Relaxed structures: Ni2AgIn2

The outermost plane of In on both faces of a (0001) film of Ni2AgIn2 was replaced by Al, Pd or Bi. The film has 10 atoms in its cell. They relaxed, at the in-plane lattice that an earlier step gave it.

A (0001) film of Ni2AgIn2, about 10 Å thick (on the ordered crystal's own axes), relaxed in PBEsol:
10
Lattice="4.3004 0 0 -2.1502 3.7243 0 0 0 21.8845" pbc="T T F"
In 2.15 1.241 6.48
Ni 0 2.483 7.636
In 0 0 8.625
Ni 2.15 1.241 9.037
Ag 0 2.483 10.251
Ag 2.15 1.241 11.633
Ni 0 2.483 12.847
In 0 0 13.259
Ni 2.15 1.241 14.249
In 0 2.483 15.404

A (0001) film of Ni2AgIn2, about 10 Å thick (on the ordered crystal's own axes), relaxed in r2SCAN:
10
Lattice="4.3004 0 0 -2.1502 3.7243 0 0 0 21.8845" pbc="T T F"
In 2.15 1.241 6.436
Ni 0 2.483 7.592
In 0 0 8.557
Ni 2.15 1.241 9.013
Ag 0 2.483 10.241
Ag 2.15 1.241 11.643
Ni 0 2.483 12.871
In 0 0 13.327
Ni 2.15 1.241 14.293
In 0 2.483 15.448

A (0001) film of Ni2AgIn2, about 10 Å thick (on the ordered crystal's own axes), with Al for the outermost In, relaxed in PBEsol:
10
Lattice="4.3004 0 0 -2.1502 3.7243 0 0 0 21.9244" pbc="T T F"
Al 2.15 1.241 6.771
Ni 0 2.483 7.591
In 0 0 8.539
Ni 2.15 1.241 9.083
Ag 0 2.483 10.245
Ag 2.15 1.241 11.68
Ni 0 2.483 12.841
In 0 0 13.385
Ni 2.15 1.241 14.333
Al 0 2.483 15.153

A (0001) film of Ni2AgIn2, about 10 Å thick (on the ordered crystal's own axes), with Al for the outermost In, relaxed in r2SCAN:
10
Lattice="4.3004 0 0 -2.1502 3.7243 0 0 0 21.9244" pbc="T T F"
Al 2.15 1.241 6.742
Ni 0 2.483 7.541
In 0 0 8.454
Ni 2.15 1.241 9.062
Ag 0 2.483 10.231
Ag 2.15 1.241 11.693
Ni 0 2.483 12.863
In 0 0 13.471
Ni 2.15 1.241 14.384
Al 0 2.483 15.182

A (0001) film of Ni2AgIn2, about 10 Å thick (on the ordered crystal's own axes), with Pd for the outermost In, relaxed in PBEsol:
10
Lattice="4.3004 0 0 -2.1502 3.7243 0 0 0 21.9244" pbc="T T F"
Pd 2.15 1.241 6.742
Ni 0 2.483 7.663
In 0 0 8.22
Ni 2.15 1.241 9.153
Ag 0 2.483 10.239
Ag 2.15 1.241 11.685
Ni 0 2.483 12.771
In 0 0 13.705
Ni 2.15 1.241 14.261
Pd 0 2.483 15.182

A (0001) film of Ni2AgIn2, about 10 Å thick (on the ordered crystal's own axes), with Pd for the outermost In, relaxed in r2SCAN:
10
Lattice="4.3004 0 0 -2.1502 3.7243 0 0 0 21.9244" pbc="T T F"
Pd 2.15 1.241 6.687
Ni 0 2.483 7.653
In 0 0 8.181
Ni 2.15 1.241 9.114
Ag 0 2.483 10.244
Ag 2.15 1.241 11.68
Ni 0 2.483 12.81
In 0 0 13.744
Ni 2.15 1.241 14.271
Pd 0 2.483 15.237

A (0001) film of Ni2AgIn2, about 10 Å thick (on the ordered crystal's own axes), with Bi for the outermost In, relaxed in PBEsol:
10
Lattice="4.3004 0 0 -2.1502 3.7243 0 0 0 21.9244" pbc="T T F"
Bi 2.15 1.241 6.467
Ni 0 2.483 7.645
In 0 0 8.675
Ni 2.15 1.241 9.076
Ag 0 2.483 10.258
Ag 2.15 1.241 11.667
Ni 0 2.483 12.848
In 0 0 13.249
Ni 2.15 1.241 14.28
Bi 0 2.483 15.458

A (0001) film of Ni2AgIn2, about 10 Å thick (on the ordered crystal's own axes), with Bi for the outermost In, relaxed in r2SCAN:
10
Lattice="4.3004 0 0 -2.1502 3.7243 0 0 0 21.9244" pbc="T T F"
Bi 2.15 1.241 6.414
Ni 0 2.483 7.614
In 0 0 8.611
Ni 2.15 1.241 9.045
Ag 0 2.483 10.254
Ag 2.15 1.241 11.67
Ni 0 2.483 12.879
In 0 0 13.314
Ni 2.15 1.241 14.31
Bi 0 2.483 15.511
